Relaxed structures: Zr2AuB2

In Zr2AuB2, one Zr atom in 12 was replaced by Sc or Hf. All runs used one cell of 30 atoms, in which the atoms and the lattice relaxed.

Zr2AuB2 (Cmmm), relaxed in r2SCAN:
{"group": "Cmmm", "cell": {"a": 3.136, "b": 13.413, "c": 3.398}, "sites": [["Au", "2c", 0, 0.5, 0.5], ["B", "4j", 0, 0.2766, 0.5], ["Zr", "4i", 0, 0.1441, 0]]}

Zr2AuB2 (Cmmm), relaxed in PBEsol:
{"group": "Cmmm", "cell": {"a": 3.13, "b": 13.13, "c": 3.386}, "sites": [["Au", "2c", 0, 0.5, 0.5], ["B", "4j", 0, 0.2778, 0.5], ["Zr", "4i", 0, 0.1435, 0]]}

Zr2AuB2 (Cmmm), relaxed in r2SCAN+D3(BJ)-ATM:
{"group": "Cmmm", "cell": {"a": 3.132, "b": 13.33, "c": 3.392}, "sites": [["Au", "2c", 0, 0.5, 0.5], ["B", "4j", 0, 0.2769, 0.5], ["Zr", "4i", 0, 0.1439, 0]]}

Zr2AuB2 (started in Cmmm), relaxed in HISS:
{"group": "C2/m", "cell": {"a": 3.148, "b": 13.055, "c": 3.431, "beta": 90.04}, "sites": [["Au", "2d", 0, 0.5, 0.5], ["B", "4h", 0, 0.2782, 0.5], ["Zr", "4g", 0, 0.1445, 0]]}

Zr2AuB2 (started in Cmmm), relaxed in HSE06:
{"group": "C2/m", "cell": {"a": 3.148, "b": 13.149, "c": 3.422, "beta": 90.04}, "sites": [["Au", "2d", 0, 0.5, 0.5], ["B", "4h", 0, 0.2778, 0.5], ["Zr", "4g", 0, 0.1445, 0]]}

Sc substituting for Zr in Zr2AuB2 (Cmmm), 1 in 12, relaxed in r2SCAN:
30
Lattice="3.1411 0 6.8045 -1.5706 6.6753 -3.4023 -6.2771 0 6.8022" pbc="T T T"
Zr -0.003 1.922 -0.005
Zr -1.571 4.758 -0.002
B -1.569 2.983 1.7
B -3.142 3.697 1.7
B 0.003 3.693 1.699
Au -3.136 6.666 1.709
Zr -3.13 1.926 3.404
Zr -0.007 1.926 3.399
Zr -4.716 4.743 3.404
Zr -1.569 4.755 3.401
Au 1.565 0.015 5.095
B -4.708 2.977 5.107
B -1.568 2.983 5.103
B 1.571 2.981 5.106
B -6.277 3.683 5.09
B -3.14 3.693 5.104
B 0.004 3.697 5.103
Au -0.002 6.666 5.094
Zr -3.134 1.922 6.808
Zr 0.002 1.927 6.804
Zr -4.707 4.76 6.803
Zr -1.567 4.758 6.805
Au -4.709 0.016 8.522
Au -1.561 0.015 8.513
B -4.707 2.977 8.498
B -1.568 2.981 8.502
B -3.138 3.683 8.515
Sc -3.137 1.894 10.205
Zr -4.699 4.743 10.201
Au -1.565 0.016 11.888

Sc substituting for Zr in Zr2AuB2 (Cmmm), 1 in 12, relaxed in PBEsol:
30
Lattice="3.1338 0 6.7793 -1.5669 6.5381 -3.3896 -6.264 0 6.7776" pbc="T T T"
Zr -0.003 1.872 -0.004
Zr -1.567 4.666 -0.003
B -1.566 2.907 1.693
B -3.135 3.637 1.694
B 0.002 3.632 1.692
Au -3.129 6.529 1.7
Zr -3.124 1.879 3.392
Zr -0.008 1.879 3.386
Zr -4.706 4.655 3.391
Zr -1.566 4.666 3.389
Au 1.562 0.016 5.072
B -4.697 2.899 5.089
B -1.565 2.907 5.085
B 1.566 2.902 5.087
B -6.264 3.622 5.072
B -3.134 3.632 5.086
B 0.003 3.637 5.084
Au -0.002 6.529 5.079
Zr -3.128 1.872 6.782
Zr 0.001 1.879 6.779
Zr -4.698 4.669 6.778
Zr -1.564 4.666 6.781
Au -4.698 0.017 8.496
Au -1.56 0.016 8.485
B -4.698 2.899 8.467
B -1.564 2.902 8.471
B -3.131 3.622 8.483
Sc -3.131 1.855 10.168
Zr -4.69 4.655 10.165
Au -1.564 0.017 11.84

Sc substituting for Zr in Zr2AuB2 (Cmmm), 1 in 12, relaxed in r2SCAN+D3(BJ)-ATM:
30
Lattice="3.1354 0 6.7878 -1.5677 6.6441 -3.3939 -6.2661 0 6.7856" pbc="T T T"
Zr -0.003 1.909 -0.005
Zr -1.568 4.737 -0.003
B -1.567 2.966 1.695
B -3.136 3.683 1.696
B 0.003 3.678 1.695
Au -3.13 6.635 1.703
Zr -3.125 1.915 3.396
Zr -0.007 1.915 3.39
Zr -4.708 4.724 3.396
Zr -1.566 4.736 3.393
Au 1.563 0.017 5.081
B -4.7 2.959 5.094
B -1.566 2.966 5.091
B 1.568 2.963 5.092
B -6.266 3.668 5.078
B -3.135 3.678 5.092
B 0.004 3.683 5.091
Au -0.002 6.635 5.084
Zr -3.129 1.909 6.791
Zr 0.002 1.915 6.787
Zr -4.699 4.74 6.786
Zr -1.564 4.737 6.789
Au -4.699 0.018 8.504
Au -1.56 0.017 8.494
B -4.699 2.959 8.478
B -1.565 2.963 8.482
B -3.132 3.668 8.494
Sc -3.132 1.884 10.18
Zr -4.691 4.724 10.176
Au -1.564 0.018 11.856

Sc substituting for Zr in Zr2AuB2 (Cmmm), 1 in 12, relaxed in HISS:
30
Lattice="3.1469 0 6.8798 -1.5734 6.4917 -3.4399 -6.3033 0 6.8842" pbc="T T T"
Zr -0.004 1.871 0
Zr -1.578 4.624 0.001
B -1.576 2.881 1.72
B -3.153 3.618 1.719
B 0.001 3.613 1.719
Au -3.149 6.478 1.728
Zr -3.144 1.877 3.443
Zr -0.01 1.877 3.44
Zr -4.734 4.604 3.444
Zr -1.577 4.619 3.441
Au -4.724 0.02 5.15
Au 1.565 0.011 5.156
B -4.726 2.876 5.171
B -1.577 2.881 5.163
B 1.571 2.879 5.167
B -6.302 3.606 5.154
B -3.155 3.613 5.164
B 0 3.618 5.163
Au -0.004 6.478 5.155
Zr -3.149 1.871 6.882
Zr -0.003 1.877 6.881
Zr -4.728 4.629 6.883
Zr -1.575 4.624 6.882
Au -4.732 0.02 8.617
Au -1.571 0.011 8.606
B -4.731 2.876 8.596
B -1.578 2.879 8.595
B -3.154 3.606 8.613
Sc -3.155 1.845 10.323
Zr -4.722 4.604 10.323

Sc substituting for Zr in Zr2AuB2 (Cmmm), 1 in 12, relaxed in HSE06:
30
Lattice="3.1447 0 6.8295 -1.5724 6.5874 -3.4148 -6.2909 0 6.8302" pbc="T T T"
Zr -0.004 1.902 -0.002
Zr -1.575 4.69 -0.001
B -1.573 2.931 1.706
B -3.148 3.662 1.707
B 0.002 3.658 1.706
Au -3.142 6.575 1.718
Zr -3.136 1.907 3.418
Zr -0.009 1.907 3.412
Zr -4.726 4.671 3.418
Zr -1.573 4.686 3.415
Au -4.713 0.017 5.11
Au 1.561 0.013 5.118
B -4.717 2.925 5.13
B -1.573 2.931 5.124
B 1.571 2.93 5.127
B -6.29 3.649 5.113
B -3.148 3.658 5.124
B 0.002 3.662 5.123
Au -0.003 6.575 5.112
Zr -3.141 1.902 6.832
Zr -0.001 1.908 6.83
Zr -4.718 4.694 6.83
Zr -1.571 4.69 6.831
Au -1.562 0.013 8.541
B -4.72 2.925 8.53
B -1.572 2.93 8.532
B -3.146 3.649 8.547
Au -4.724 0.017 8.55
Sc -3.146 1.875 10.245
Zr -4.711 4.671 10.243

Hf substituting for Zr in Zr2AuB2 (Cmmm), 1 in 12, relaxed in r2SCAN:
30
Lattice="3.1375 0 6.8012 -1.5687 6.6755 -3.4006 -6.2749 0 6.8011" pbc="T T T"
Au -3.138 6.671 -1.688
Zr -0.001 1.913 -0.001
Zr -1.568 4.744 -0.002
B -1.569 2.981 1.701
B -3.139 3.694 1.7
B 0.002 3.691 1.701
Au -3.137 6.671 1.688
Zr -3.135 1.926 3.4
Zr -0.002 1.926 3.401
Zr -4.709 4.761 3.402
Zr -1.569 4.761 3.401
Au 1.586 0.016 5.058
B -4.708 2.969 5.092
B -1.569 2.981 5.1
B 1.571 2.972 5.092
B -6.275 3.69 5.099
B -3.139 3.691 5.1
B 0.002 3.694 5.101
Zr -3.137 1.913 6.802
Zr 0 1.915 6.801
Zr -4.706 4.74 6.801
Zr -1.57 4.744 6.803
Au -1.586 0.016 8.544
B -4.704 2.969 8.51
B -1.571 2.972 8.51
B -3.137 3.69 8.503
Au -4.69 0.018 8.556
Hf -3.137 1.949 10.202
Zr -4.703 4.761 10.201
Au -1.585 0.018 11.847

Hf substituting for Zr in Zr2AuB2 (Cmmm), 1 in 12, relaxed in PBEsol:
30
Lattice="3.1313 0 6.779 -1.5656 6.5406 -3.3895 -6.2633 0 6.7793" pbc="T T T"
Au -3.132 6.535 -1.678
Zr -0.001 1.868 0
Zr -1.565 4.656 -0.002
B -1.566 2.906 1.696
B -3.133 3.635 1.695
B 0.002 3.633 1.696
Au -3.131 6.535 1.679
Zr -3.129 1.881 3.389
Zr -0.003 1.881 3.39
Zr -4.701 4.672 3.39
Zr -1.566 4.673 3.39
Au 1.58 0.013 5.045
B -4.699 2.895 5.077
B -1.566 2.906 5.083
B 1.567 2.897 5.077
B -6.263 3.63 5.083
B -3.133 3.633 5.084
B 0.002 3.635 5.084
Zr -3.131 1.868 6.779
Zr 0 1.869 6.779
Zr -4.698 4.651 6.779
Zr -1.567 4.656 6.782
Au -4.683 0.019 8.523
Au -1.58 0.013 8.513
B -4.696 2.895 8.481
B -1.568 2.897 8.481
B -3.132 3.63 8.476
Hf -3.132 1.899 10.169
Zr -4.694 4.672 10.168
Au -1.581 0.019 11.815

Hf substituting for Zr in Zr2AuB2 (Cmmm), 1 in 12, relaxed in r2SCAN+D3(BJ)-ATM:
30
Lattice="3.1339 0 6.7883 -1.567 6.6373 -3.3942 -6.2667 0 6.7878" pbc="T T T"
Au -3.134 6.633 -1.682
Zr -0.001 1.899 -0.001
Zr -1.566 4.72 -0.003
B -1.567 2.961 1.698
B -3.135 3.676 1.697
B 0.002 3.673 1.697
Au -3.133 6.633 1.682
Zr -3.131 1.912 3.394
Zr -0.002 1.912 3.394
Zr -4.703 4.738 3.395
Zr -1.567 4.738 3.394
Au 1.583 0.014 5.049
B -4.702 2.949 5.082
B -1.566 2.961 5.09
B 1.569 2.952 5.082
B -6.267 3.672 5.089
B -3.135 3.673 5.091
B 0.002 3.676 5.091
Zr -3.132 1.899 6.789
Zr 0 1.9 6.788
Zr -4.7 4.716 6.788
Zr -1.567 4.72 6.791
Au -4.684 0.018 8.538
Au -1.582 0.014 8.528
B -4.698 2.949 8.493
B -1.568 2.952 8.494
B -3.133 3.672 8.487
Hf -3.133 1.935 10.182
Zr -4.697 4.738 10.181
Au -1.582 0.018 11.826

Hf substituting for Zr in Zr2AuB2 (Cmmm), 1 in 12, relaxed in HISS:
30
Lattice="3.1452 0 6.855 -1.5726 6.5151 -3.4275 -6.2949 0 6.857" pbc="T T T"
Au -3.144 6.512 -1.693
Zr 0 1.874 0
Zr -1.573 4.625 -0.002
B -1.574 2.89 1.716
B -3.148 3.626 1.714
B 0.001 3.622 1.713
Au -3.149 6.512 1.694
Zr -3.146 1.886 3.428
Zr -0.002 1.886 3.428
Zr -4.723 4.641 3.429
Zr -1.574 4.641 3.428
Au 1.584 0.006 5.102
B -4.723 2.882 5.137
B -1.575 2.89 5.141
B 1.574 2.883 5.134
B -6.294 3.623 5.143
B -3.149 3.622 5.143
B 0 3.626 5.142
Zr -3.148 1.874 6.857
Zr -0.001 1.875 6.856
Zr -4.722 4.624 6.857
Zr -1.575 4.625 6.858
Au -4.707 0.015 8.622
Au -1.587 0.006 8.609
B -4.72 2.882 8.577
B -1.577 2.883 8.577
B -3.149 3.623 8.571
Hf -3.149 1.902 10.284
Zr -4.72 4.641 10.284
Au -1.591 0.015 11.947

Hf substituting for Zr in Zr2AuB2 (Cmmm), 1 in 12, relaxed in HSE06:
30
Lattice="3.1454 0 6.8459 -1.5727 6.5563 -3.4229 -6.2978 0 6.8491" pbc="T T T"
Au -3.147 6.553 -1.696
Zr 0 1.886 0
Zr -1.574 4.656 -0.001
B -1.574 2.912 1.713
B -3.15 3.644 1.713
B 0 3.642 1.712
Au -3.149 6.553 1.698
Zr -3.147 1.897 3.425
Zr -0.003 1.897 3.423
Zr -4.725 4.67 3.425
Zr -1.575 4.67 3.424
Au 1.584 0.008 5.099
B -4.725 2.904 5.131
B -1.576 2.912 5.135
B 1.574 2.905 5.128
B -6.297 3.643 5.137
B -3.151 3.642 5.136
B -0.001 3.644 5.136
Zr -3.15 1.886 6.848
Zr -0.002 1.887 6.847
Zr -4.724 4.654 6.849
Zr -1.576 4.656 6.849
Au -4.713 0.013 8.606
Au -1.588 0.008 8.595
B -4.723 2.904 8.566
B -1.578 2.905 8.566
B -3.151 3.643 8.56
Hf -3.151 1.911 10.272
Zr -4.723 4.67 10.272
Au -1.59 0.013 11.937
